YHfNO2 (Pmma)

YHfNO2 was derived from LaZrNO2 (Pmma; itself made from LaTiNO2 by substitution) by replacing Zr by Hf, then replacing La by Y.

Method
The geometry is from r2SCAN (VASP, 520 eV cutoff) under symmetry constraints. Single-point runs followed with the hybrid HSE06@PBE (GPAW). Values from PBEsol (VASP) and the machine-learned potential MACE-MPA-0 follow a separate relaxation.

Computing times, on virtual CPUs of a shared server
Method | k-points | One run
r2SCAN (VASP) | 4×6×4 | not given
r2SCAN (GPAW) | 4×6×4 | 17 min on 8 CPUs
PBEsol (VASP) | 4×6×4 | not given
mBJ (VASP) | 4×6×4 | not given
HSE06@PBE (GPAW) | 2×3×2 | 2.6 min on 2 CPUs
MACE-MPA-0 | n/a | under 1 s on 1 CPU
One run is the wall time to compute the 10-atom cell from scratch, at fixed geometry with those k-points, plus any analysis of its bands, orbitals and charges, which differs between methods.

A machine-learned potential finds that this structure, once disturbed, distorts and gains at least 292 meV per atom.

Structure
The crystal is orthorhombic (Pmma). Its primitive cell in POSCAR format:
YHfNO2
1.0
5.9027 0 0
0 3.858 0
0 0 5.9177
N O Hf Y
2 4 2 2
Direct
0 0.5 0.5
0.5 0.5 0.5
0 0.5 0
0.5 0.5 0
0.75 0 0.8304
0.25 0 0.1696
0.25 0.5 0.2673
0.75 0.5 0.7327
0.25 0 0.794
0.75 0 0.206

Hf has 2 N at 2.02 and 4 O at 2.01 to 2.16 Å.

Properties
Property | r2SCAN | HSE06@PBE | PBEsol | MACE-MPA-0
Band gap (eV) | 1.30 | 2.19 | 0.86 | n/a
Formation energy (eV/atom) | −2.888 | n/a | −2.668 | −2.648
Volume per atom (Å³) | 13.48 | n/a | 13.34 | 13.68
Harmonic-mean electron mass (m_e) | 0.480 | n/a | 0.432 | n/a
Harmonic-mean hole mass (m_e) | 0.51 | n/a | 0.49 | n/a

In r2SCAN the gap is indirect; the valence edge is mainly N p; the conduction edge is mainly Y d.

Stability
At 0 K, MACE-MPA-0 finds it unstable, with imaginary vibration at the zone centre (down to 278i cm⁻¹).